Relaxed structures: In5Ga2P3Sb4

In In5Ga2P3Sb4, every Sb atom was replaced by As or Bi. Each began in the structure of In5Ga2P3Sb4, and the atoms and the lattice relaxed within its symmetry.

In5Ga2P3Sb4 (R3m), relaxed in PBEsol:
{"group": "R3m", "cell": {"a": 4.328, "c": 75.021}, "sites": [["Ga", "3a", 0, 0, 0.8631], ["Ga", "3a", 0, 0, 0.9995], ["In", "3a", 0, 0, 0.1462], ["In", "3a", 0, 0, 0.2826], ["In", "3a", 0, 0, 0.4271], ["In", "3a", 0, 0, 0.5719], ["In", "3a", 0, 0, 0.7081], ["P", "3a", 0, 0, 0.2488], ["P", "3a", 0, 0, 0.5377], ["P", "3a", 0, 0, 0.6742], ["Sb", "3a", 0, 0, 0.1089], ["Sb", "3a", 0, 0, 0.39], ["Sb", "3a", 0, 0, 0.8278], ["Sb", "3a", 0, 0, 0.9642]]}

In5Ga2P3Sb4 (R3m), relaxed in HSE06:
{"group": "R3m", "cell": {"a": 4.35, "c": 75.271}, "sites": [["Ga", "3a", 0, 0, 0.0007], ["Ga", "3a", 0, 0, 0.1372], ["In", "3a", 0, 0, 0.2917], ["In", "3a", 0, 0, 0.4281], ["In", "3a", 0, 0, 0.5728], ["In", "3a", 0, 0, 0.7173], ["In", "3a", 0, 0, 0.8539], ["P", "3a", 0, 0, 0.3255], ["P", "3a", 0, 0, 0.4622], ["P", "3a", 0, 0, 0.7511], ["Sb", "3a", 0, 0, 0.0359], ["Sb", "3a", 0, 0, 0.1725], ["Sb", "3a", 0, 0, 0.61], ["Sb", "3a", 0, 0, 0.8912]]}

In5Ga2P3As4 (R3m), relaxed in PBEsol:
{"group": "R3m", "cell": {"a": 4.151, "c": 71.584}, "sites": [["As", "3a", 0, 0, 0.0347], ["As", "3a", 0, 0, 0.1749], ["As", "3a", 0, 0, 0.6085], ["As", "3a", 0, 0, 0.8916], ["Ga", "3a", 0, 0, 0.0005], ["Ga", "3a", 0, 0, 0.1407], ["In", "3a", 0, 0, 0.2889], ["In", "3a", 0, 0, 0.429], ["In", "3a", 0, 0, 0.5719], ["In", "3a", 0, 0, 0.7149], ["In", "3a", 0, 0, 0.855], ["P", "3a", 0, 0, 0.3245], ["P", "3a", 0, 0, 0.4647], ["P", "3a", 0, 0, 0.7503]]}

In5Ga2P3As4 (R3m), relaxed in HSE06:
{"group": "R3m", "cell": {"a": 4.167, "c": 71.823}, "sites": [["As", "3a", 0, 0, 0.0347], ["As", "3a", 0, 0, 0.175], ["As", "3a", 0, 0, 0.6085], ["As", "3a", 0, 0, 0.8917], ["Ga", "3a", 0, 0, 0.0006], ["Ga", "3a", 0, 0, 0.1409], ["In", "3a", 0, 0, 0.2887], ["In", "3a", 0, 0, 0.4289], ["In", "3a", 0, 0, 0.5719], ["In", "3a", 0, 0, 0.7148], ["In", "3a", 0, 0, 0.8551], ["P", "3a", 0, 0, 0.3243], ["P", "3a", 0, 0, 0.4646], ["P", "3a", 0, 0, 0.7503]]}

In5Ga2P3Bi4 (R3m), unstable to distortion according to a learned potential, relaxed in PBEsol:
{"group": "R3m", "cell": {"a": 4.371, "c": 77.525}, "sites": [["Bi", "3a", 0, 0, 0.1094], ["Bi", "3a", 0, 0, 0.3894], ["Bi", "3a", 0, 0, 0.8296], ["Bi", "3a", 0, 0, 0.9643], ["Ga", "3a", 0, 0, 0.0001], ["Ga", "3a", 0, 0, 0.8655], ["In", "3a", 0, 0, 0.1466], ["In", "3a", 0, 0, 0.2807], ["In", "3a", 0, 0, 0.4264], ["In", "3a", 0, 0, 0.5718], ["In", "3a", 0, 0, 0.706], ["P", "3a", 0, 0, 0.2481], ["P", "3a", 0, 0, 0.5387], ["P", "3a", 0, 0, 0.6734]]}

In5Ga2P3Bi4 (R3m), unstable to distortion according to a learned potential, relaxed in HSE06:
{"group": "R3m", "cell": {"a": 4.414, "c": 77.12}, "sites": [["Bi", "3a", 0, 0, 0.1092], ["Bi", "3a", 0, 0, 0.3894], ["Bi", "3a", 0, 0, 0.8288], ["Bi", "3a", 0, 0, 0.9639], ["Ga", "3a", 0, 0, 0.8647], ["Ga", "3a", 0, 0, 0.9994], ["In", "3a", 0, 0, 0.1467], ["In", "3a", 0, 0, 0.2815], ["In", "3a", 0, 0, 0.4267], ["In", "3a", 0, 0, 0.5721], ["In", "3a", 0, 0, 0.7068], ["P", "3a", 0, 0, 0.2485], ["P", "3a", 0, 0, 0.5387], ["P", "3a", 0, 0, 0.6738]]}

In5Ga2P3As4 (R3m), held on the lattice of In5Ga2P3Sb4, relaxed in r2SCAN:
{"group": "R3m", "cell": {"a": 4.354, "c": 75.32}, "sites": [["As", "3a", 0, 0, 0.0349], ["As", "3a", 0, 0, 0.1752], ["As", "3a", 0, 0, 0.6085], ["As", "3a", 0, 0, 0.8918], ["Ga", "3a", 0, 0, 0.0009], ["Ga", "3a", 0, 0, 0.1412], ["In", "3a", 0, 0, 0.2885], ["In", "3a", 0, 0, 0.4288], ["In", "3a", 0, 0, 0.5718], ["In", "3a", 0, 0, 0.7147], ["In", "3a", 0, 0, 0.855], ["P", "3a", 0, 0, 0.3241], ["P", "3a", 0, 0, 0.4644], ["P", "3a", 0, 0, 0.7502]]}

In5Ga2P3As4 (R3m), held on the lattice of In5Ga2P3Sb4, relaxed in PBEsol:
{"group": "R3m", "cell": {"a": 4.329, "c": 74.987}, "sites": [["As", "3a", 0, 0, 0.1082], ["As", "3a", 0, 0, 0.3915], ["As", "3a", 0, 0, 0.8249], ["As", "3a", 0, 0, 0.9651], ["Ga", "3a", 0, 0, 0.859], ["Ga", "3a", 0, 0, 0.9992], ["In", "3a", 0, 0, 0.145], ["In", "3a", 0, 0, 0.2852], ["In", "3a", 0, 0, 0.4282], ["In", "3a", 0, 0, 0.5712], ["In", "3a", 0, 0, 0.7113], ["P", "3a", 0, 0, 0.2498], ["P", "3a", 0, 0, 0.5357], ["P", "3a", 0, 0, 0.6759]]}

In5Ga2P3As4 (R3m), held on the lattice of In5Ga2P3Sb4, relaxed in HSE06:
{"group": "R3m", "cell": {"a": 4.349, "c": 75.27}, "sites": [["As", "3a", 0, 0, 0.1081], ["As", "3a", 0, 0, 0.3915], ["As", "3a", 0, 0, 0.8247], ["As", "3a", 0, 0, 0.965], ["Ga", "3a", 0, 0, 0.8589], ["Ga", "3a", 0, 0, 0.9991], ["In", "3a", 0, 0, 0.1449], ["In", "3a", 0, 0, 0.2852], ["In", "3a", 0, 0, 0.4282], ["In", "3a", 0, 0, 0.5712], ["In", "3a", 0, 0, 0.7115], ["P", "3a", 0, 0, 0.2498], ["P", "3a", 0, 0, 0.5357], ["P", "3a", 0, 0, 0.676]]}
